Relaxed structures: InGaAl2P4

Biaxial strain was applied to InGaAl2P4 in the (10-10) plane. Positive strain is tensile. Indices refer to the conventional cell of the ordered crystal (R3m). The atoms and the rest of the lattice relaxed, so that the only stress is the imposed one.

InGaAl2P4 (R3m), -0.75% biaxial strain in the (10-10) plane, relaxed in PBEsol (VASP):
{"group": "Cm", "cell": {"a": 6.845, "b": 3.901, "c": 12.977, "beta": 99.89}, "sites": [["Al", "2a", 0.0022, 0, 0.0079], ["Al", "2a", 0.2499, 0.5, 0.2506], ["Ga", "2a", 0.4973, 0, 0.4928], ["In", "2a", 0.2484, 0, 0.7482], ["P", "2a", 0.1841, 0, 0.5509], ["P", "2a", 0.1892, 0.5, 0.0659], ["P", "2a", 0.4369, 0, 0.3088], ["P", "2a", 0.442, 0.5, 0.8249]]}

InGaAl2P4 (R3m), +0.75% biaxial strain in the (10-10) plane, relaxed in PBEsol (VASP):
{"group": "Cm", "cell": {"a": 6.774, "b": 3.96, "c": 13.181, "beta": 100.1}, "sites": [["Al", "2a", 0.2497, 0, 0.7499], ["Al", "2a", 0.4971, 0.5, 0.9928], ["Ga", "2a", 0.0024, 0.5, 0.5076], ["In", "2a", 0.2496, 0.5, 0.2521], ["P", "2a", 0.0585, 0, 0.1748], ["P", "2a", 0.0642, 0.5, 0.6907], ["P", "2a", 0.3117, 0, 0.9335], ["P", "2a", 0.3168, 0.5, 0.4485]]}

InGaAl2P4 (R3m), +1.5% biaxial strain in the (10-10) plane, relaxed in PBEsol (VASP):
{"group": "Cm", "cell": {"a": 6.74, "b": 3.99, "c": 13.284, "beta": 100.21}, "sites": [["Al", "2a", 0.2495, 0, 0.7501], ["Al", "2a", 0.4968, 0.5, 0.9931], ["Ga", "2a", 0.0023, 0.5, 0.5079], ["In", "2a", 0.2487, 0.5, 0.2522], ["P", "2a", 0.0588, 0, 0.1747], ["P", "2a", 0.0647, 0.5, 0.6904], ["P", "2a", 0.3121, 0, 0.9333], ["P", "2a", 0.3171, 0.5, 0.4483]]}

InGaAl2P4 (R3m), +1.5% biaxial strain in the (10-10) plane, other dimensions held, relaxed in PBEsol (VASP):
{"group": "Cm", "cell": {"a": 6.809, "b": 3.99, "c": 13.269, "beta": 99.85}, "sites": [["Al", "2a", 0.0031, 0, 0.007], ["Al", "2a", 0.2505, 0.5, 0.25], ["Ga", "2a", 0.4975, 0, 0.4923], ["In", "2a", 0.2509, 0, 0.7482], ["P", "2a", 0.1829, 0, 0.5517], ["P", "2a", 0.1883, 0.5, 0.0665], ["P", "2a", 0.4357, 0, 0.3093], ["P", "2a", 0.4412, 0.5, 0.8251]]}
